CsAlSiO4 (Pnc2)

CsAlSiO4 was derived from CsAlSiO4 (Pna21) by rearranging the Al and Si atoms into a pattern of space group Pnc2.

How was it computed?
Structure relaxed by PBEsol in the program Quantum ESPRESSO. Also run on that structure: the hybrid HSE06 (VASP). Relaxed separately: the machine-learned potential SevenNet-l3i5.

Computing times, on virtual CPUs of a shared server
Method | k-points | One run
PBEsol (Quantum ESPRESSO) | 3×2×4 | 2.6 min on 6 CPUs
r2SCAN (GPAW) | 3×2×4 | not given
HSE06 (VASP) | 1×1×2 | not given
SevenNet-l3i5 | n/a | 1.2 s on 1 CPU
One run is the wall time to compute the 28-atom cell from scratch, at fixed geometry with those k-points, plus any analysis of its bands, orbitals and charges, which differs between methods.

What does the calculation predict?
Property | Method and value
Band gap (eV) | PBEsol gives 3.82, HSE06 gives 5.47
Formation energy (eV/atom) | PBEsol gives −2.771, SevenNet-l3i5 gives −2.712
Volume per atom (Å³) | PBEsol gives 16.53, SevenNet-l3i5 gives 17.13
Bulk modulus (GPa) | SevenNet-l3i5 gives 56

In PBEsol the gap is direct; the valence edge is mainly O p. Local-orbital LDA in the program SIESTA disagrees on the volume per atom, giving 15.33 Å³.

What has been measured?
A sample of this composition has been made, with a cell that fits Pna21 (Gatta et al., 2008).

What is known of its stability?
At 0 K, SevenNet-l3i5 finds no imaginary vibration in a supercell of 56 atoms. In PBEsol another ordering, of space group Pna21, lies 87 meV/atom lower.

Where are the atoms?
{"space_group": "Pnc2 (No. 30)", "abc_angstrom": [9.462, 9.177, 5.33], "angles": [90, 90, 90], "sites": [["O", "4c", 0.2398, 0.143, 0.0061], ["O", "4c", 0.4756, 0.3086, 0.1838], ["O", "4c", 0.0136, 0.2504, 0.2538], ["O", "2b", 0.5, 0, 0.1092], ["O", "2a", 0, 0, 0.0048], ["Al", "4c", 0.4294, 0.3384, 0.495], ["Si", "4c", 0.0736, 0.1616, 0.0041], ["Cs", "4c", 0.7188, 0.054, 0.4932]]}